Relaxed structures: WO3

One point defect at a time was put into strained WO3: O vacancy (site 2 of 2); W vacancy; O interstitial. The perfect cell has 32 atoms. Its lattice was held, and the atoms relaxed.

WO3 (P4/mmm), under +2% of biaxial strain in the (001) plane, relaxed in PBEsol (VASP):
{"group": "P4/mmm", "cell": {"a": 3.884, "c": 3.798}, "sites": [["O", "1b", 0, 0, 0.5], ["O", "2f", 0, 0.5, 0], ["W", "1a", 0, 0, 0]]}

A neutral O vacancy (site 2 of 2) in WO3 (P4/mmm), under +2% of biaxial strain in the (001) plane, 32-atom cell, spin-polarized, relaxed in PBEsol (VASP):
{"group": "Immm", "cell": {"a": 7.769, "b": 7.769, "c": 15.192}, "sites": [["O", "2b", 0, 0.5, 0.5], ["O", "2c", 0, 0, 0.5], ["O", "2d", 0, 0.5, 0], ["O", "4i", 0, 0, 0.2545], ["O", "4j", 0, 0.5, 0.2598], ["O", "8k", 0.25, 0.25, 0.25], ["O", "8m", 0.2215, 0, 0.1198], ["O", "8m", 0.2429, 0.5, 0.1259], ["O", "8n", 0.2485, 0.2467, 0], ["W", "4e", 0.2337, 0.5, 0.5], ["W", "4f", 0.2484, 0.5, 0], ["W", "8m", 0.2485, 0, 0.251]]}

A neutral W vacancy in WO3 (P4/mmm), under +2% of biaxial strain in the (001) plane, 32-atom cell, spin-polarized, relaxed in PBEsol (VASP):
{"group": "I4/mmm", "cell": {"a": 7.769, "c": 15.192}, "sites": [["O", "4e", 0, 0, 0.1257], ["O", "4e", 0, 0, 0.3769], ["O", "8g", 0, 0.5, 0.1258], ["O", "8i", 0, 0.2618, 0], ["O", "8j", 0, 0.2498, 0.5], ["O", "16n", 0, 0.2516, 0.2498], ["W", "2b", 0, 0, 0.5], ["W", "4c", 0, 0.5, 0], ["W", "4d", 0, 0.5, 0.25], ["W", "4e", 0, 0, 0.2405]]}

A neutral O interstitial in WO3 (P4/mmm), under +2% of biaxial strain in the (001) plane, 32-atom cell, spin-polarized, relaxed in PBEsol (VASP):
{"group": "I4/mmm", "cell": {"a": 7.769, "c": 15.192}, "sites": [["O", "2b", 0, 0, 0.5], ["O", "8f", 0.25, 0.25, 0.25], ["O", "8h", 0.2476, 0.2476, 0], ["O", "16n", 0, 0.25, 0.1255], ["O", "16n", 0, 0.25, 0.3754], ["W", "16m", 0.2495, 0.2495, 0.125]]}
